Relaxed structures: Cu2Mn2AsSb

A uniaxial stress strained Cu2Mn2AsSb along [001]. Positive strain is tensile. The atoms and the rest of the lattice relaxed, so that the only stress is the imposed one.

Cu2Mn2AsSb (P4mm), -2.4% uniaxial strain along [001], spin-polarized, not the ground state, relaxed in PBEsol (VASP):
{"group": "P4mm", "cell": {"a": 3.846, "c": 6.17}, "sites": [["As", "1b", 0.5, 0.5, 0.783], ["Cu", "2c", 0, 0.5, 0.511], ["Mn", "1a", 0, 0, 0.7962], ["Mn", "1b", 0.5, 0.5, 0.1823], ["Sb", "1a", 0, 0, 0.2166]]}

Cu2Mn2AsSb (P4mm), -1.2% uniaxial strain along [001], spin-polarized, not the ground state, relaxed in PBEsol (VASP):
{"group": "P4mm", "cell": {"a": 3.82, "c": 6.246}, "sites": [["As", "1b", 0.5, 0.5, 0.7835], ["Cu", "2c", 0, 0.5, 0.5112], ["Mn", "1a", 0, 0, 0.7998], ["Mn", "1b", 0.5, 0.5, 0.1771], ["Sb", "1a", 0, 0, 0.2171]]}

Cu2Mn2AsSb (P4mm), +1.2% uniaxial strain along [001], spin-polarized, not the ground state, relaxed in PBEsol (VASP):
{"group": "P4mm", "cell": {"a": 3.773, "c": 6.398}, "sites": [["As", "1b", 0.5, 0.5, 0.782], ["Cu", "2c", 0, 0.5, 0.5127], ["Mn", "1a", 0, 0, 0.809], ["Mn", "1b", 0.5, 0.5, 0.1636], ["Sb", "1a", 0, 0, 0.2202]]}

Cu2Mn2AsSb (P4mm), +2.4% uniaxial strain along [001], spin-polarized, not the ground state, relaxed in PBEsol (VASP):
{"group": "P4mm", "cell": {"a": 3.749, "c": 6.474}, "sites": [["As", "1b", 0.5, 0.5, 0.78], ["Cu", "2c", 0, 0.5, 0.5138], ["Mn", "1a", 0, 0, 0.8148], ["Mn", "1b", 0.5, 0.5, 0.1552], ["Sb", "1a", 0, 0, 0.2225]]}

Cu2Mn2AsSb (P4mm), +2.4% uniaxial strain along [001], other dimensions held, spin-polarized, not the ground state, relaxed in PBEsol (VASP):
{"group": "P4mm", "cell": {"a": 3.796, "c": 6.474}, "sites": [["As", "1b", 0.5, 0.5, 0.7798], ["Cu", "2c", 0, 0.5, 0.5133], ["Mn", "1a", 0, 0, 0.8103], ["Mn", "1b", 0.5, 0.5, 0.1612], ["Sb", "1a", 0, 0, 0.2221]]}
